Crystal record: MgLa2FeIn (P4/mmm)

MgLa2FeIn was modelled from MgLa2CoIn (P4/mmm) by replacing Co by Fe.

Structure relaxed by r2SCAN in our DFT code. Relaxed separately: the hybrid HSE06 (our DFT code) and PBEsol (Quantum ESPRESSO).

Computing times, on virtual CPUs of a shared AMD EPYC server
Method | k-points | One run
r2SCAN (our DFT code) | 7×7×8 | 48 s on 1 CPU
r2SCAN (VASP) | 7×7×8 | not given
PBEsol (Quantum ESPRESSO) | 7×7×8 | not given
OFR2 (VASP) | 7×7×8 | not given
r2SCAN+rVV10 (our DFT code) | 7×7×8 | 29 s on 1 CPU
HSE06 (our DFT code) | 6×6×7 | 54 s on 4 CPUs
One run is the wall time to compute the 5-atom cell from scratch, at fixed geometry with those k-points, plus any analysis of its bands, orbitals and charges, which differs between methods.

A machine-learned potential finds that this structure, once disturbed, distorts and gains at least 68 meV per atom. The properties listed below are for a state with no moment on Fe. HSE06 tends to make a metal's bands too wide and its moments too large, so a GGA is often nearer to measurement. The density of states is a broadened average over interpolated bands, and can be 20% or more from the value at the Fermi level itself.

The crystal is tetragonal (P4/mmm). Its primitive cell in JSON:
{"lattice_angstrom": [[5.0681, 0.0, 0.0], [0.0, 5.0681, 0.0], [0.0, 0.0, 5.2097]], "species": ["Mg", "Fe", "In", "La", "La"], "fractional": [[0.0, 0.0, 0.0], [0.0, 0.0, 0.5], [0.5, 0.5, 0.0], [0.0, 0.5, 0.5], [0.5, 0.0, 0.5]]}

Property | r2SCAN | HSE06 | PBEsol
Formation energy (eV/atom) | −0.019 | 0.179 | −0.084
Volume per atom (Å³) | 26.76 | 26.38 | 25.82
Bulk modulus (GPa) | n/a | 50 | n/a
Density of states at E_F (states/eV per atom) | 0.98 | 0.61 | 1.05
Shear modulus (GPa) | n/a | 27 | n/a
Debye temperature from elasticity (K) | n/a | 238 | n/a

It has no band gap in r2SCAN. It has none in HSE06 either. With 10×10×10 k-points in place of 7×7×8, r2SCAN gives a density of states at E_F of 0.84 states/eV per atom.

At 0 K, HSE06 finds it unstable, with imaginary vibration at the zone centre (down to 150i cm⁻¹).